Crystal record: Pb2Sn2Se3Te (Amm2)

This crystal was modelled from Pb2Sn2S3Te (Amm2; itself made from PbS by substitution) by replacing S by Se.

How was it computed?
r2SCAN+rVV10: meta-GGA DFT (our DFT code), gave the structure
HSE06: hybrid DFT (our DFT code), at the r2SCAN+rVV10 geometry
rVV10: plane-wave DFT (our DFT code), relaxed for itself

Computing times, on virtual CPUs of a shared AMD EPYC server
Method | k-points | One run
r2SCAN+rVV10 (our DFT code) | 3×6×6 | 67 s on 1 CPU
r2SCAN+rVV10 (VASP) | 3×6×6 | not given
rVV10 (our DFT code) | 3×6×6 | 51 s on 1 CPU
r2SCAN+rVV10+SOC (our DFT code) | 3×6×6 | 76 s on 2 CPUs
TASK (VASP) | 3×6×6 | not given
HSE06 (our DFT code) | 2×4×4 | 40 s on 2 CPUs
PBE0-1/3 (our DFT code) | 2×4×4 | 59 s on 2 CPUs
One run is the wall time to compute the 8-atom cell from scratch, at fixed geometry with those k-points, plus any analysis of its bands, orbitals and charges, which differs between methods.

Spin-orbit coupling is left out of the properties listed below, though the crystal holds Pb and Te.

What does the calculation predict?
Property | r2SCAN+rVV10 | HSE06 | rVV10
Band gap (eV) | 0.32 | 0.52 | 0.26
Formation energy (eV/atom) | −0.507 | n/a | −0.450
Volume per atom (Å³) | 28.63 | n/a | 30.31
Harmonic-mean electron mass (m_e) | 0.226 | n/a | n/a

In r2SCAN+rVV10 the gap is indirect; the valence edge is mainly Te p, Sn s and Se p; the conduction edge is mainly Pb p and Sn p. PBE0-1/3 typically makes a semiconductor's gap 1.1 eV too wide. The hybrid PBE0-1/3 in our DFT code disagrees on the band gap, giving 1.38 eV. LDA+SOC in the program VASP disagrees on the band gap, giving 0.00 eV.

What is known of its stability?
The polar vibrations of monochalcogenides of Ge, Sn or Pb are sensitive to the pseudopotential, the basis and, with a narrow gap or none, the k-mesh. Under one functional, two programs can differ on them by tens of cm⁻¹, and even on whether the cell is stable, so a difference between methods needn't come from the functional. At 0 K, rVV10 finds it unstable, with imaginary vibration at the zone centre (down to 32i cm⁻¹).

Where are the atoms?
data_Pb2Sn2Se3Te
_symmetry_space_group_name_H-M 'Amm2'
_symmetry_Int_Tables_number 38
_cell_length_a 8.772
_cell_length_b 4.326
_cell_length_c 12.072
_cell_angle_alpha 90
_cell_angle_beta 90
_cell_angle_gamma 90
loop_
_atom_site_label
_atom_site_fract_x
_atom_site_fract_y
_atom_site_fract_z
Se1 0.5 0 0.3573
Se2 0.2513 0 0.6465
Sn1 0.2643 0 0.8673
Te1 0 0 0.3743
Pb1 0.5 0 0.1201
Pb2 0 0 0.1206